Monoclinic Ir2Ni6TiSi3 from first principles

This crystal was built from Pt2Ni6GeSi3 (Pm; itself made from Ni2Si by substitution) by replacing Pt by Ir, then replacing Ge by Ti.

How was it computed?
The DFT code relaxed the cell in r2SCAN, with the DFT code's soft PAW datasets, plane waves to 500 eV, Gaussian smearing of 0.1 eV. A copy was also relaxed with PBEsol and the machine-learned potential PET-OMat-S.

Computing times, on virtual CPUs of a shared Intel Xeon (Granite Rapids) server
Method | k-points | One run
r2SCAN | 6×8×4 | 2.7 min on 6 CPUs
PBEsol | 6×8×4 | 2.4 min on 2 CPUs
r2SCAN (second run) | 6×8×4 | 2.2 min on 4 CPUs
PET-OMat-S | n/a | under 1 s on 1 CPU
One run is the wall time to compute the 12-atom cell from scratch, at fixed geometry with those k-points, plus any analysis of its bands, orbitals and charges, which differs between methods.

The properties listed below are for a state with no moment on Ni. The density of states is a broadened average over interpolated bands, and can be 20% or more from the value at the Fermi level itself.

What does the calculation predict?
Formation energy (eV/atom): r2SCAN gives −0.532, PBEsol gives −0.584, PET-OMat-S gives −0.526
Volume per atom (Å³): r2SCAN gives 11.79, PBEsol gives 11.70, PET-OMat-S gives 12.08
Bulk modulus (GPa): PET-OMat-S gives 208
Density of states within 0.4 eV of E_F (states/eV per atom): r2SCAN gives 0.44, PBEsol gives 0.47

It has no band gap in r2SCAN.

What is known of its stability?
At 0 K, PET-OMat-S finds no imaginary vibration in a supercell of 48 atoms.

Where are the atoms?
data_Ir2Ni6TiSi3
_symmetry_space_group_name_H-M 'Pm'
_symmetry_Int_Tables_number 6
_cell_length_a 5.122
_cell_length_b 3.762
_cell_length_c 7.342
_cell_angle_alpha 90
_cell_angle_beta 90.79
_cell_angle_gamma 90
loop_
_atom_site_label
_atom_site_fract_x
_atom_site_fract_y
_atom_site_fract_z
Si1 0.6565 0.5 0.5986
Si2 0.7846 0 0.1115
Si3 0.2113 0.5 0.8971
Ni1 0.4564 0 0.7206
Ni2 0.5663 0.5 0.2549
Ni3 0.0703 0.5 0.2117
Ni4 0.3412 0 0.0604
Ni5 0.6468 0.5 0.9265
Ni6 0.1533 0.5 0.5776
Ti1 0.3233 0 0.3932
Ir1 0.9609 0 0.8094
Ir2 0.829 0 0.4385